Relaxed structures: Ni2AuCu

Films of Ni2AuCu with (110) faces were cut to different thicknesses. Each has the bulk's composition, and bare surfaces. The in-plane lattice was held at the bulk's, and all atoms relaxed.

The (110) surface of Ni2AuCu (P4mm), 3.8 Å film, spin-polarized, relaxed in PBEsol:
8
Lattice="6.7193 0 0 0 3.833 0 0 0 14.9165" pbc="T T F"
Au 1.883 0 6.385
Ni 5.318 0 6.618
Ni 0.085 1.916 6.611
Cu 3.685 1.916 6.576
Ni 0.085 0 8.305
Cu 3.685 0 8.341
Ni 5.318 1.916 8.299
Au 1.883 1.916 8.532

The (110) surface of Ni2AuCu (P4mm), 5.7 Å film, spin-polarized, relaxed in PBEsol:
12
Lattice="6.7193 0 0 0 3.833 0 0 0 16.833" pbc="T T F"
Au 1.86 0 6.356
Cu 3.76 1.916 6.535
Ni 0.025 1.916 6.617
Ni 5.322 0 6.695
Ni 0.129 0 8.416
Cu 3.654 0 8.416
Au 1.915 1.916 8.416
Ni 5.281 1.916 8.416
Ni 5.322 0 10.138
Ni 0.025 1.916 10.216
Cu 3.76 1.916 10.298
Au 1.86 0 10.477

The (110) surface of Ni2AuCu (P4mm), 7.7 Å film, spin-polarized, relaxed in PBEsol:
16
Lattice="6.7193 0 0 0 3.833 0 0 0 18.7495" pbc="T T F"
Au 1.843 0 6.352
Cu 3.789 1.916 6.542
Ni 6.71 1.916 6.643
Ni 5.337 0 6.699
Ni 0.094 0 8.441
Cu 3.692 0 8.401
Au 1.912 1.916 8.365
Ni 5.284 1.916 8.471
Ni 5.284 0 10.279
Ni 0.094 1.916 10.309
Cu 3.692 1.916 10.348
Au 1.912 0 10.384
Ni 6.71 0 12.106
Ni 5.337 1.916 12.05
Cu 3.789 0 12.207
Au 1.843 1.916 12.398
